Computed properties of V4AlTe8 (F-43m)

This crystal was built from Nb4AlSe8 (F-43m; itself made from GaNb4Se8 by substitution) by replacing Se by Te, then replacing Nb by V.

Structure relaxed by PBE in the program GPAW. Also run on that structure: r2SCAN (VASP). Relaxed separately: the machine-learned potential SevenNet-l3i5.

Computing times, on virtual CPUs of a shared server
Method | k-points | One run
PBE (GPAW) | 5×5×5 | 2 min on 4 CPUs
r2SCAN (VASP) | 5×5×5 | not given
SevenNet-l3i5 | n/a | under 1 s on 1 CPU
One run is the wall time to compute the 13-atom cell from scratch, at fixed geometry with those k-points, plus any analysis of its bands, orbitals and charges, which differs between methods.

The density of states is a broadened average over interpolated bands, and can be 20% or more from the value at the Fermi level itself. Bulk V4AlTe8 was computed with parallel spins. At its relaxed geometry under PBE, one antiparallel start ends about 75 meV per magnetic atom higher, and no other order was tried.

The crystal is cubic (F-43m). Its primitive cell in POSCAR format:
V4AlTe8
1.0
0 5.5097 5.5097
5.5097 0 5.5097
5.5097 5.5097 0
Al Te V
1 8 4
Direct
0.25 0.25 0.25
0.6644 0.1119 0.1119
0.1119 0.1119 0.1119
0.1119 0.6644 0.1119
0.6171 0.6171 0.1488
0.6171 0.1488 0.6171
0.6171 0.6171 0.6171
0.1488 0.6171 0.6171
0.1119 0.1119 0.6644
0.4413 0.8529 0.8529
0.8529 0.8529 0.8529
0.8529 0.4413 0.8529
0.8529 0.8529 0.4413

At 0 K, SevenNet-l3i5 finds no imaginary vibration at the zone centre.

Property | PBE | SevenNet-l3i5 | r2SCAN
Formation energy (eV/atom) | −0.372 | −0.401 | n/a
Spin moment per atom (μB) | 0.38 | n/a | 0.53
Volume per atom (Å³) | 25.73 | 26.65 | n/a
Bulk modulus (GPa) | n/a | 43 | n/a
Density of states within 0.4 eV of E_F (states/eV per atom) | 0.44 | n/a | 0.35

It has no band gap in PBE, and the states at the Fermi level are mainly V d.